Relaxed structures: Fe2S3

In Fe2S3, every Fe atom was replaced by Al or Mn. Each began in the structure of Fe2S3, and the atoms and the lattice relaxed within its symmetry.

Fe2S3 (R-3c), relaxed in rSCAN (GPAW):
{"group": "R-3c", "cell": {"a": 5.821, "c": 14.011}, "sites": [["Fe", "12c", 0, 0, 0.1593], ["S", "18e", 0, 0.3181, 0.25]]}

Fe2S3 (R-3c), relaxed in LDA (CP2K):
{"group": "R-3c", "cell": {"a": 5.712, "c": 13.678}, "sites": [["Fe", "12c", 0, 0, 0.1579], ["S", "18e", 0, 0.3198, 0.25]]}

Mn2S3 (R-3c), spin-polarized, not the ground state, relaxed in PBEsol (VASP):
{"group": "R-3c", "cell": {"a": 5.624, "c": 15.671}, "sites": [["Mn", "12c", 0, 0, 0.1585], ["S", "18e", 0, 0.3224, 0.75]]}

Mn2S3 (R-3c), spin-polarized, not the ground state, relaxed in rSCAN (GPAW) (doubtful):
{"group": "R-3c", "cell": {"a": 6.135, "c": 16.549}, "sites": [["Mn", "12c", 0, 0, 0.1548], ["S", "18e", 0, 0.3102, 0.25]]}

Mn2S3 (R-3c), spin-polarized, not the ground state, relaxed in LDA (CP2K):
{"group": "R-3c", "cell": {"a": 5.596, "c": 15.459}, "sites": [["Mn", "12c", 0, 0, 0.1586], ["S", "18e", 0, 0.3228, 0.25]]}

Al2S3 (R-3c), held on the lattice of Fe2S3, relaxed in PBEsol (VASP):
{"group": "R-3c", "cell": {"a": 5.764, "c": 13.714}, "sites": [["Al", "12c", 0, 0, 0.148], ["S", "18e", 0, 0.3104, 0.25]]}

Al2S3 (R-3c), held on the lattice of Fe2S3, relaxed in LDA (CP2K):
{"group": "R-3c", "cell": {"a": 5.712, "c": 13.677}, "sites": [["Al", "12c", 0, 0, 0.1491], ["S", "18e", 0, 0.3113, 0.25]]}
